Relaxed structures: MgZn3O4

Biaxial strain was applied to MgZn3O4 in the (001) plane. Positive strain is tensile. The atoms and the rest of the lattice relaxed, so that the only stress is the imposed one.

MgZn3O4 (P-4m2), relaxed in vdW-DF2 (VASP):
{"group": "P-4m2", "cell": {"a": 3.323, "c": 9.322}, "sites": [["Mg", "1a", 0, 0, 0], ["O", "2g", 0, 0.5, 0.1192], ["O", "2g", 0, 0.5, 0.6265], ["Zn", "1d", 0, 0, 0.5], ["Zn", "2f", 0.5, 0.5, 0.2468]]}

MgZn3O4 (P-4m2), +1% biaxial strain in the (001) plane, relaxed in r2SCAN (VASP):
{"group": "P-4m2", "cell": {"a": 3.264, "c": 8.931}, "sites": [["Mg", "1a", 0, 0, 0], ["O", "2g", 0, 0.5, 0.1226], ["O", "2g", 0, 0.5, 0.6254], ["Zn", "1d", 0, 0, 0.5], ["Zn", "2f", 0.5, 0.5, 0.249]]}

MgZn3O4 (P-4m2), +1% biaxial strain in the (001) plane, relaxed in PBEsol (VASP):
{"group": "P-4m2", "cell": {"a": 3.27, "c": 8.896}, "sites": [["Mg", "1a", 0, 0, 0], ["O", "2g", 0, 0.5, 0.1235], ["O", "2g", 0, 0.5, 0.6251], ["Zn", "1d", 0, 0, 0.5], ["Zn", "2f", 0.5, 0.5, 0.2494]]}

MgZn3O4 (P-4m2), +1% biaxial strain in the (001) plane, relaxed in vdW-DF2 (VASP):
{"group": "P-4m2", "cell": {"a": 3.356, "c": 9.186}, "sites": [["Mg", "1a", 0, 0, 0], ["O", "2g", 0, 0.5, 0.1191], ["O", "2g", 0, 0.5, 0.6265], ["Zn", "1d", 0, 0, 0.5], ["Zn", "2f", 0.5, 0.5, 0.2468]]}

MgZn3O4 (P-4m2), +2% biaxial strain in the (001) plane, relaxed in r2SCAN (VASP):
{"group": "P-4m2", "cell": {"a": 3.297, "c": 8.78}, "sites": [["Mg", "1a", 0, 0, 0], ["O", "2g", 0, 0.5, 0.1224], ["O", "2g", 0, 0.5, 0.6256], ["Zn", "1d", 0, 0, 0.5], ["Zn", "2f", 0.5, 0.5, 0.2485]]}

MgZn3O4 (P-4m2), +2% biaxial strain in the (001) plane, relaxed in PBEsol (VASP):
{"group": "P-4m2", "cell": {"a": 3.302, "c": 8.745}, "sites": [["Mg", "1a", 0, 0, 0], ["O", "2g", 0, 0.5, 0.1235], ["O", "2g", 0, 0.5, 0.6251], ["Zn", "1d", 0, 0, 0.5], ["Zn", "2f", 0.5, 0.5, 0.2494]]}

MgZn3O4 (P-4m2), +2% biaxial strain in the (001) plane, relaxed in vdW-DF2 (VASP):
{"group": "P-4m2", "cell": {"a": 3.39, "c": 9.048}, "sites": [["Mg", "1a", 0, 0, 0], ["O", "2g", 0, 0.5, 0.119], ["O", "2g", 0, 0.5, 0.6265], ["Zn", "1d", 0, 0, 0.5], ["Zn", "2f", 0.5, 0.5, 0.2467]]}

MgZn3O4 (P-4m2), +3% biaxial strain in the (001) plane, relaxed in r2SCAN (VASP):
{"group": "P-4m2", "cell": {"a": 3.329, "c": 8.615}, "sites": [["Mg", "1a", 0, 0, 0], ["O", "2g", 0, 0.5, 0.1224], ["O", "2g", 0, 0.5, 0.6256], ["Zn", "1d", 0, 0, 0.5], ["Zn", "2f", 0.5, 0.5, 0.2484]]}

MgZn3O4 (P-4m2), +3% biaxial strain in the (001) plane, relaxed in PBEsol (VASP):
{"group": "P-4m2", "cell": {"a": 3.335, "c": 8.593}, "sites": [["Mg", "1a", 0, 0, 0], ["O", "2g", 0, 0.5, 0.1236], ["O", "2g", 0, 0.5, 0.6251], ["Zn", "1d", 0, 0, 0.5], ["Zn", "2f", 0.5, 0.5, 0.2493]]}

MgZn3O4 (P-4m2), +3% biaxial strain in the (001) plane, relaxed in vdW-DF2 (VASP):
{"group": "P-4m2", "cell": {"a": 3.423, "c": 8.909}, "sites": [["Mg", "1a", 0, 0, 0], ["O", "2g", 0, 0.5, 0.1189], ["O", "2g", 0, 0.5, 0.6266], ["Zn", "1d", 0, 0, 0.5], ["Zn", "2f", 0.5, 0.5, 0.2465]]}

MgZn3O4 (P-4m2), +3% biaxial strain in the (001) plane, other dimensions held, relaxed in r2SCAN (VASP):
{"group": "P-4m2", "cell": {"a": 3.329, "c": 9.065}, "sites": [["Mg", "1a", 0, 0, 0], ["O", "2g", 0, 0.5, 0.1232], ["O", "2g", 0, 0.5, 0.6251], ["Zn", "1d", 0, 0, 0.5], ["Zn", "2f", 0.5, 0.5, 0.2497]]}

MgZn3O4 (P-4m2), +3% biaxial strain in the (001) plane, other dimensions held, relaxed in PBEsol (VASP):
{"group": "P-4m2", "cell": {"a": 3.335, "c": 9.042}, "sites": [["Mg", "1a", 0, 0, 0], ["O", "2g", 0, 0.5, 0.1241], ["O", "2g", 0, 0.5, 0.6249], ["Zn", "1d", 0, 0, 0.5], ["Zn", "2f", 0.5, 0.5, 0.25]]}

MgZn3O4 (P-4m2), +3% biaxial strain in the (001) plane, other dimensions held, relaxed in vdW-DF2 (VASP):
{"group": "P-4m2", "cell": {"a": 3.423, "c": 9.323}, "sites": [["Mg", "1a", 0, 0, 0], ["O", "2g", 0, 0.5, 0.1193], ["O", "2g", 0, 0.5, 0.6264], ["Zn", "1d", 0, 0, 0.5], ["Zn", "2f", 0.5, 0.5, 0.2471]]}
